Relaxed structures: La4MnFe3Si4

In La4MnFe3Si4, every La atom was replaced by Y, Ce or Nd. Each began in the structure of La4MnFe3Si4, and the atoms and the lattice relaxed within its symmetry.

La4MnFe3Si4 (P-4m2), spin-polarized, relaxed in PBE (SIESTA) (doubtful):
{"group": "P-4m2", "cell": {"a": 4.096, "c": 14.667}, "sites": [["Fe", "1a", 0, 0, 0], ["Fe", "1b", 0.5, 0.5, 0], ["Fe", "1d", 0, 0, 0.5], ["La", "2g", 0, 0.5, 0.1515], ["La", "2g", 0, 0.5, 0.6606], ["Mn", "1c", 0.5, 0.5, 0.5], ["Si", "2g", 0, 0.5, 0.4129], ["Si", "2g", 0, 0.5, 0.9224]]}

Y4MnFe3Si4 (P-4m2), spin-polarized, relaxed in PBE (SIESTA):
{"group": "P-4m2", "cell": {"a": 3.992, "c": 13.521}, "sites": [["Fe", "1a", 0, 0, 0], ["Fe", "1b", 0.5, 0.5, 0], ["Fe", "1d", 0, 0, 0.5], ["Mn", "1c", 0.5, 0.5, 0.5], ["Si", "2g", 0, 0.5, 0.3986], ["Si", "2g", 0, 0.5, 0.9106], ["Y", "2g", 0, 0.5, 0.1551], ["Y", "2g", 0, 0.5, 0.6663]]}

Y4MnFe3Si4 (P-4m2), held on the lattice of La4MnFe3Si4, spin-polarized, relaxed in PBEsol (VASP):
{"group": "P-4m2", "cell": {"a": 4.061, "c": 14.027}, "sites": [["Fe", "1a", 0, 0, 0], ["Fe", "1b", 0.5, 0.5, 0], ["Fe", "1d", 0, 0, 0.5], ["Mn", "1c", 0.5, 0.5, 0.5], ["Si", "2g", 0, 0.5, 0.4096], ["Si", "2g", 0, 0.5, 0.919], ["Y", "2g", 0, 0.5, 0.1474], ["Y", "2g", 0, 0.5, 0.6547]]}
